Relaxed structures: HfGeO4

Films of HfGeO4 with (100) faces were cut to different thicknesses. Each has the bulk's composition, and bare surfaces. Indices refer to the conventional cell of the ordered crystal (P-421m). The in-plane lattice was held at the bulk's, and all atoms relaxed.

HfGeO4 (P-421m), relaxed in HSE06:
{"group": "P-42_1m", "cell": {"a": 4.618, "c": 6.131}, "sites": [["Ge", "2c", 0, 0.5, 0.8836], ["Hf", "2c", 0, 0.5, 0.3672], ["O", "4e", 0.1854, 0.6854, 0.6473], ["O", "4e", 0.2025, 0.7025, 0.1092]]}

The (100) surface of HfGeO4 (P-421m), 4.6 Å film, relaxed in HSE06:
12
Lattice="4.6163 0 0 0 6.1258 0 0 0 17.1857" pbc="T T F"
O 2.992 5.526 6.458
O 3.121 2.161 6.562
Hf 2.512 3.859 7.379
Ge 2.553 0.759 7.526
O 1.279 5.453 8.199
O 1.393 2.161 8.27
O 3.701 3.965 8.916
O 3.587 0.673 8.987
Ge 0.245 5.367 9.659
Hf 0.204 2.267 9.806
O 0.812 3.964 10.623
O 0.684 0.6 10.727

The (100) surface of HfGeO4 (P-421m), 4.6 Å film, relaxed in PBEsol:
12
Lattice="4.6227 0 0 0 6.1434 0 0 0 17.1857" pbc="T T F"
O 3.023 5.516 6.463
O 3.128 2.155 6.56
Hf 2.52 3.854 7.382
Ge 2.553 0.743 7.527
O 1.266 5.463 8.17
O 1.377 2.18 8.261
O 3.688 3.963 8.925
O 3.578 0.681 9.016
Ge 0.242 5.4 9.658
Hf 0.209 2.29 9.804
O 0.817 3.988 10.626
O 0.712 0.627 10.722

The (100) surface of HfGeO4 (P-421m), 4.6 Å film, relaxed in r2SCAN:
12
Lattice="4.6186 0 0 0 6.1364 0 0 0 17.1857" pbc="T T F"
O 3.014 5.525 6.466
O 3.131 2.156 6.57
Hf 2.513 3.858 7.379
Ge 2.55 0.751 7.53
O 1.268 5.463 8.184
O 1.38 2.167 8.265
O 3.689 3.969 8.921
O 3.577 0.673 9.002
Ge 0.24 5.386 9.656
Hf 0.204 2.278 9.807
O 0.821 3.98 10.616
O 0.705 0.611 10.719

The (100) surface of HfGeO4 (P-421m), 6.9 Å film, relaxed in HSE06:
18
Lattice="4.6163 0 0 0 6.1258 0 0 0 19.497" pbc="T T F"
O 2.711 5.648 6.431
O 3.164 2.353 6.467
Ge 2.592 0.97 7.38
Hf 2.355 3.944 7.409
O 1.331 2.074 8.126
O 1.103 5.182 8.386
O 3.604 0.629 8.85
O 3.637 3.787 8.889
Hf 0 2.158 9.749
Ge 0 5.225 9.749
O 1.012 0.629 10.648
O 0.98 3.787 10.608
O 3.514 5.182 11.111
O 3.285 2.074 11.371
Ge 2.024 0.97 12.117
Hf 2.261 3.944 12.088
O 1.453 2.353 13.031
O 1.905 5.648 13.066

The (100) surface of HfGeO4 (P-421m), 6.9 Å film, relaxed in PBEsol:
18
Lattice="4.6227 0 0 0 6.1434 0 0 0 19.497" pbc="T T F"
O 2.746 5.634 6.428
O 3.148 2.335 6.481
Ge 2.56 0.937 7.402
Hf 2.366 3.938 7.41
O 1.307 2.093 8.131
O 1.116 5.225 8.366
O 3.598 0.645 8.878
O 3.643 3.815 8.889
Hf 0 2.192 9.749
Ge 0 5.28 9.749
O 1.025 0.645 10.619
O 0.979 3.815 10.608
O 3.507 5.225 11.131
O 3.316 2.093 11.366
Ge 2.063 0.937 12.095
Hf 2.257 3.938 12.087
O 1.475 2.335 13.016
O 1.876 5.634 13.069

The (100) surface of HfGeO4 (P-421m), 6.9 Å film, relaxed in r2SCAN:
18
Lattice="4.6186 0 0 0 6.1364 0 0 0 19.497" pbc="T T F"
O 2.74 5.65 6.435
O 3.173 2.349 6.48
Ge 2.588 0.962 7.39
Hf 2.36 3.947 7.409
O 1.321 2.077 8.126
O 1.1 5.198 8.373
O 3.597 0.632 8.867
O 3.632 3.801 8.896
Hf 0 2.172 9.749
Ge 0 5.249 9.749
O 1.022 0.632 10.63
O 0.987 3.801 10.601
O 3.519 5.198 11.124
O 3.297 2.077 11.371
Ge 2.03 0.962 12.107
Hf 2.259 3.947 12.088
O 1.446 2.349 13.018
O 1.879 5.65 13.062

The (100) surface of HfGeO4 (P-421m), 9.2 Å film, relaxed in HSE06:
24
Lattice="4.6163 0 0 0 6.1258 0 0 0 21.8084" pbc="T T F"
O 2.748 5.824 6.431
O 3.334 2.556 6.503
Ge 2.747 1.157 7.354
Hf 2.433 4.127 7.445
O 1.435 2.205 8.098
O 1.114 5.175 8.437
O 3.714 0.753 8.819
O 3.621 3.952 9.007
Hf 0.165 2.294 9.726
Ge 0.01 5.361 9.816
O 0.946 0.645 10.666
O 0.814 3.94 10.761
O 3.122 2.186 11.048
O 3.254 5.481 11.142
Ge 2.318 0.765 11.992
Hf 2.474 3.831 12.083
O 1.313 2.174 12.801
O 1.406 5.373 12.989
O 3.422 0.951 13.371
O 3.743 3.921 13.711
Hf 0.125 1.999 14.364
Ge 0.439 4.969 14.455
O 1.026 3.57 15.306
O 0.44 0.301 15.378

The (100) surface of HfGeO4 (P-421m), 9.2 Å film, relaxed in PBEsol:
24
Lattice="4.6227 0 0 0 6.1434 0 0 0 21.8084" pbc="T T F"
O 2.843 5.576 6.424
O 3.171 2.228 6.576
Hf 2.474 3.892 7.395
Ge 2.499 0.813 7.499
O 1.352 2.164 8.177
O 1.277 5.417 8.344
O 3.683 0.691 8.892
O 3.745 3.955 8.887
Ge 0.073 5.415 9.74
Hf 0.107 2.266 9.763
O 0.88 3.954 10.637
O 1.01 0.69 10.677
O 3.321 5.454 11.132
O 3.191 2.189 11.171
Hf 2.418 3.877 12.045
Ge 2.384 0.728 12.069
O 1.434 2.189 12.921
O 1.372 5.452 12.916
O 3.588 0.727 13.465
O 3.663 3.98 13.631
Ge 0.188 5.331 14.309
Hf 0.163 2.251 14.414
O 0.86 3.915 15.232
O 0.531 0.567 15.384

The (100) surface of HfGeO4 (P-421m), 9.2 Å film, relaxed in r2SCAN:
24
Lattice="4.6186 0 0 0 6.1364 0 0 0 21.8084" pbc="T T F"
O 2.773 5.825 6.433
O 3.334 2.553 6.504
Ge 2.746 1.15 7.358
Hf 2.434 4.128 7.443
O 1.427 2.203 8.102
O 1.116 5.193 8.431
O 3.707 0.754 8.832
O 3.62 3.956 9.004
Hf 0.169 2.298 9.732
Ge 0.006 5.372 9.811
O 0.947 0.648 10.665
O 0.814 3.947 10.757
O 3.124 2.189 11.051
O 3.257 5.488 11.143
Ge 2.315 0.764 11.997
Hf 2.478 3.839 12.077
O 1.311 2.181 12.804
O 1.397 5.383 12.977
O 3.426 0.944 13.377
O 3.737 3.933 13.707
Hf 0.125 2.008 14.366
Ge 0.436 4.986 14.45
O 1.025 3.584 15.304
O 0.463 0.311 15.375

The (100) surface of HfGeO4 (P-421m), 11.6 Å film, relaxed in HSE06:
30
Lattice="4.6163 0 0 0 6.1258 0 0 0 24.1198" pbc="T T F"
O 2.643 5.747 6.429
O 3.244 2.496 6.499
Ge 2.645 1.091 7.331
Hf 2.341 4.055 7.461
O 1.329 2.13 8.069
O 0.972 5.085 8.412
O 3.585 0.681 8.812
O 3.49 3.857 9.055
Hf 0.059 2.18 9.7
Ge 4.543 5.28 9.832
O 0.898 0.579 10.645
O 0.756 3.831 10.721
O 3.2 5.398 11.14
O 3.146 2.052 11.168
Ge 2.308 0.648 12.06
Hf 2.308 3.736 12.06
O 1.471 2.052 12.952
O 1.416 5.398 12.98
O 3.86 3.831 13.399
O 3.718 0.579 13.474
Ge 0.073 5.28 14.288
Hf 4.557 2.18 14.42
O 1.127 3.857 15.065
O 1.031 0.681 15.308
O 3.645 5.085 15.708
O 3.287 2.13 16.05
Hf 2.275 4.055 16.658
Ge 1.971 1.091 16.789
O 1.372 2.496 17.621
O 1.974 5.747 17.691

The (100) surface of HfGeO4 (P-421m), 11.6 Å film, relaxed in PBEsol:
30
Lattice="4.6227 0 0 0 6.1434 0 0 0 24.1198" pbc="T T F"
O 2.771 5.572 6.424
O 3.107 2.233 6.571
Hf 2.4 3.89 7.401
Ge 2.44 0.815 7.489
O 1.286 2.145 8.173
O 1.198 5.392 8.347
O 3.614 0.68 8.887
O 3.669 3.936 8.898
Ge 4.621 5.399 9.741
Hf 0.035 2.249 9.763
O 0.825 3.937 10.632
O 0.937 0.668 10.681
O 3.248 5.438 11.127
O 3.158 2.156 11.188
Ge 2.311 0.701 12.06
Hf 2.311 3.86 12.06
O 1.465 2.156 12.932
O 1.374 5.438 12.993
O 3.685 0.668 13.438
O 3.797 3.937 13.487
Hf 4.588 2.249 14.357
Ge 0.002 5.399 14.379
O 1.009 0.68 15.233
O 0.953 3.936 15.222
O 3.424 5.392 15.773
O 3.337 2.145 15.947
Ge 2.182 0.815 16.631
Hf 2.222 3.89 16.719
O 1.515 2.233 17.548
O 1.852 5.572 17.695

The (100) surface of HfGeO4 (P-421m), 11.6 Å film, relaxed in r2SCAN:
30
Lattice="4.6186 0 0 0 6.1364 0 0 0 24.1198" pbc="T T F"
O 2.672 5.748 6.432
O 3.253 2.492 6.505
Ge 2.65 1.084 7.339
Hf 2.345 4.057 7.459
O 1.327 2.128 8.074
O 0.982 5.105 8.41
O 3.585 0.681 8.828
O 3.495 3.864 9.049
Hf 0.066 2.188 9.707
Ge 4.543 5.295 9.827
O 0.904 0.586 10.649
O 0.76 3.842 10.719
O 3.204 5.406 11.141
O 3.152 2.06 11.169
Ge 2.309 0.651 12.06
Hf 2.309 3.744 12.06
O 1.466 2.06 12.95
O 1.414 5.406 12.979
O 3.859 3.842 13.401
O 3.714 0.586 13.471
Ge 0.076 5.295 14.293
Hf 4.553 2.188 14.413
O 1.124 3.864 15.071
O 1.033 0.681 15.292
O 3.636 5.105 15.71
O 3.292 2.128 16.046
Hf 2.273 4.057 16.66
Ge 1.969 1.084 16.781
O 1.365 2.492 17.615
O 1.946 5.748 17.687
